Computed properties of TiPt2Se3S3 (R-3)

This crystal was derived from TiPt2Se6 (R-3; itself made from PtSe2 by substitution) by making a 2 + 2 superlattice of Se and S (0001) planes.

VASP relaxed the cell in HSE06+D3, with PBE PAW potentials (S, Ti_sv, Se, Pt), a 450 eV cutoff, Gaussian smearing of 0.1 eV, 25% exact exchange screened at 0.2 1/Å, and energies, forces and stresses corrected to twice the k-points along each axis by r2SCAN's change. That geometry also served for MS-B86bl (VASP). A copy was also relaxed with r2SCAN+D3(BJ) (VASP).

Computing times, on virtual CPUs of a shared AMD EPYC server
Method | k-points | One run
HSE06+D3 (VASP) | 3×3×3 | 28 min on 16 CPUs
r2SCAN+D3(BJ) (VASP) | 4×4×4 | 3.2 min on 6 CPUs
MS-B86bl (VASP) | 4×4×4 | 5.4 min on 4 CPUs
One run is the wall time to compute the 18-atom cell from scratch, at fixed geometry with those k-points, plus any analysis of its bands, orbitals and charges, which differs between methods. Semilocal runs correct the energies, forces and stresses of HSE06+D3 (VASP) for a coarse k-mesh, and a single run's time leaves them out.

Spin-orbit coupling is left out of the properties listed below, though the crystal holds Pt. The formation energy's elemental references include the S8 molecule. HSE06+D3 (VASP): In tests on layered crystals, this functional mostly had a layer's own lattice within 1%, but put the layers 2 to 3% too far apart. MS-B86bl is a meta-GGA “made simple”, meant for molecules on metals. MS-B86bl typically makes a semiconductor's gap 0.8 eV too narrow. The HSE06+D3 k-mesh is coarse, which can put its gap about 0.05 eV off.

Property | Method and value
Band gap (eV) | HSE06+D3 gives 1.58, r2SCAN+D3(BJ) gives 0.93, MS-B86bl gives 1.09
Formation energy (eV/atom) | r2SCAN+D3(BJ) gives −0.730
Volume per atom (Å³) | HSE06+D3 gives 20.90, r2SCAN+D3(BJ) gives 20.72
Harmonic-mean electron mass (m_e) | r2SCAN+D3(BJ) gives 1.452

In HSE06+D3 the gap is nearly direct in this ordered cell. Rev-vdW-DF2 in the program VASP disagrees on the band gap, giving 0.53 eV. The tight-binding model GFN1-xTB has no result, as it relaxes the crystal to another structure.

data_TiPt2Se3S3
_symmetry_space_group_name_H-M 'R-3'
_symmetry_Int_Tables_number 148
_cell_length_a 6.119
_cell_length_b 6.119
_cell_length_c 34.805
_cell_angle_alpha 90
_cell_angle_beta 90
_cell_angle_gamma 120
loop_
_atom_site_label
_atom_site_fract_x
_atom_site_fract_y
_atom_site_fract_z
Ti1 0 0 0.2418
S1 0.343 0.0011 0.2097
Se1 0.002 0.3346 0.0453
Pt1 0 0 0.0856
Pt2 0 0 0.4193